Relaxed structures: Ba2TaSnO6

Biaxial strain was applied to Ba2TaSnO6 in the (100) plane. Positive strain is tensile. The atoms and the rest of the lattice relaxed, so that the only stress is the imposed one.

Ba2TaSnO6 (P4/mmm), -1.2% biaxial strain in the (100) plane, relaxed in PBEsol (VASP):
{"group": "Pmmm", "cell": {"a": 4.099, "b": 4.174, "c": 8.329}, "sites": [["Ba", "2t", 0.5, 0.5, 0.2462], ["O", "1b", 0.5, 0, 0], ["O", "1d", 0.5, 0, 0.5], ["O", "1e", 0, 0.5, 0], ["O", "1g", 0, 0.5, 0.5], ["O", "2q", 0, 0, 0.2657], ["Sn", "1a", 0, 0, 0], ["Ta", "1c", 0, 0, 0.5]]}

Ba2TaSnO6 (P4/mmm), +1.2% biaxial strain in the (100) plane, relaxed in PBEsol (VASP):
{"group": "Pmmm", "cell": {"a": 4.123, "b": 4.198, "c": 8.531}, "sites": [["Ba", "2t", 0.5, 0.5, 0.2458], ["O", "1b", 0.5, 0, 0], ["O", "1d", 0.5, 0, 0.5], ["O", "1e", 0, 0.5, 0], ["O", "1g", 0, 0.5, 0.5], ["O", "2q", 0, 0, 0.2698], ["Sn", "1a", 0, 0, 0], ["Ta", "1c", 0, 0, 0.5]]}

Ba2TaSnO6 (P4/mmm), +2.4% biaxial strain in the (100) plane, relaxed in PBEsol (VASP):
{"group": "Pmmm", "cell": {"a": 4.1, "b": 4.248, "c": 8.632}, "sites": [["Ba", "2t", 0.5, 0.5, 0.2464], ["O", "1b", 0.5, 0, 0], ["O", "1d", 0.5, 0, 0.5], ["O", "1e", 0, 0.5, 0], ["O", "1g", 0, 0.5, 0.5], ["O", "2q", 0, 0, 0.2717], ["Sn", "1a", 0, 0, 0], ["Ta", "1c", 0, 0, 0.5]]}

Ba2TaSnO6 (P4/mmm), +2.4% biaxial strain in the (100) plane, other dimensions held, relaxed in PBEsol (VASP):
{"group": "Pmmm", "cell": {"a": 4.148, "b": 4.248, "c": 8.632}, "sites": [["Ba", "2t", 0.5, 0.5, 0.2462], ["O", "1b", 0.5, 0, 0], ["O", "1d", 0.5, 0, 0.5], ["O", "1e", 0, 0.5, 0], ["O", "1g", 0, 0.5, 0.5], ["O", "2q", 0, 0, 0.2721], ["Sn", "1a", 0, 0, 0], ["Ta", "1c", 0, 0, 0.5]]}
